Crystal record: Ir2Ag5 (C2/m)

Ir2Ag5 was derived from Pt2Ag5 (C2/m) by replacing Pt by Ir.

We optimised the atoms and lattice with plane-wave r2SCAN, keeping the symmetry. For comparison we relaxed it with the hybrid HSE06, PBEsol and the hybrid HSEsol+SOC.

Computing times, on virtual CPUs of a shared AMD EPYC server
Method | k-points | One run
r2SCAN | 9×9×6 | 1.7 min on 1 CPU
PBEsol | 9×9×6 | 59 s on 1 CPU
r2SCAN+rVV10 | 9×9×6 | 65 s on 1 CPU
HSE06 | 7×7×5 | 84 s on 6 CPUs
HSEsol+SOC | 7×7×5 | 3.2 min on 16 CPUs
One run is the wall time to compute the 7-atom cell from scratch, at fixed geometry with those k-points, plus any analysis of its bands, orbitals and charges, which differs between methods.

HSE06 tends to make a metal's bands too wide and its moments too large, so a GGA is often nearer to measurement. HSEsol+SOC tends to make a metal's bands too wide and its moments too large, so a GGA is often nearer to measurement. HSEsol is HSE06's screened hybrid on PBEsol in place of PBE. The density of states is a broadened average over interpolated bands, and can be 20% or more from the value at the Fermi level itself.

Property | Method and value
Formation energy (eV/atom) | r2SCAN gives 0.343, HSE06 gives 0.385, PBEsol gives 0.352
Volume per atom (Å³) | r2SCAN gives 16.52, HSE06 gives 16.70, PBEsol gives 15.96, HSEsol+SOC gives 16.03
Bulk modulus (GPa) | PBEsol gives 151
Density of states at E_F (states/eV per atom) | r2SCAN gives 0.73, HSE06 gives 0.43, PBEsol gives 0.85, HSEsol+SOC gives 0.43
Shear modulus (GPa) | PBEsol gives 47
Debye temperature from elasticity (K) | PBEsol gives 245
Highest phonon at Γ (cm⁻¹) | r2SCAN gives 192, PBEsol gives 200

It has no band gap in r2SCAN, and the states at the Fermi level are mainly Ir d. It has none in HSE06 or HSEsol+SOC either. The machine-learned potential PET-OMat-S disagrees on the shear modulus, giving 27 GPa.

At 0 K, r2SCAN finds no imaginary vibration at the zone centre. In r2SCAN it is unstable against its elements.

data_Ir2Ag5
_symmetry_space_group_name_H-M 'C2/m'
_symmetry_Int_Tables_number 12
_cell_length_a 9.428
_cell_length_b 3.948
_cell_length_c 6.241
_cell_angle_alpha 90
_cell_angle_beta 95.45
_cell_angle_gamma 90
loop_
_atom_site_label
_atom_site_fract_x
_atom_site_fract_y
_atom_site_fract_z
Ag1 0 0 0
Ag2 0.1519 0 0.4302
Ag3 0.4392 0 0.2855
Ir1 0.7251 0 0.1154